Relaxed structures: Cr2Tl

In Cr2Tl, every Tl atom was replaced by Ga or In. Each began in the structure of Cr2Tl, and the atoms and the lattice relaxed within its symmetry.

Cr2Tl (I4/mmm), relaxed in r2SCAN (our DFT code):
{"group": "I4/mmm", "cell": {"a": 3.053, "c": 9.591}, "sites": [["Cr", "4e", 0, 0, 0.3046], ["Tl", "2a", 0, 0, 0]]}

Cr2Tl (I4/mmm), relaxed in GAM (VASP):
{"group": "I4/mmm", "cell": {"a": 3.101, "c": 9.509}, "sites": [["Cr", "4e", 0, 0, 0.3067], ["Tl", "2a", 0, 0, 0]]}

Cr2Ga (I4/mmm), relaxed in GAM (VASP):
{"group": "I4/mmm", "cell": {"a": 2.969, "c": 8.454}, "sites": [["Cr", "4e", 0, 0, 0.3186], ["Ga", "2a", 0, 0, 0]]}

Cr2Ga (I4/mmm), relaxed in HSE06 (our DFT code):
{"group": "I4/mmm", "cell": {"a": 2.918, "c": 8.568}, "sites": [["Cr", "4e", 0, 0, 0.3148], ["Ga", "2a", 0, 0, 0]]}

Cr2In (I4/mmm), relaxed in GAM (VASP):
{"group": "I4/mmm", "cell": {"a": 3.061, "c": 9.358}, "sites": [["Cr", "4e", 0, 0, 0.3086], ["In", "2a", 0, 0, 0]]}

Cr2In (I4/mmm), relaxed in HSE06 (our DFT code):
{"group": "I4/mmm", "cell": {"a": 2.997, "c": 9.49}, "sites": [["Cr", "4e", 0, 0, 0.3057], ["In", "2a", 0, 0, 0]]}
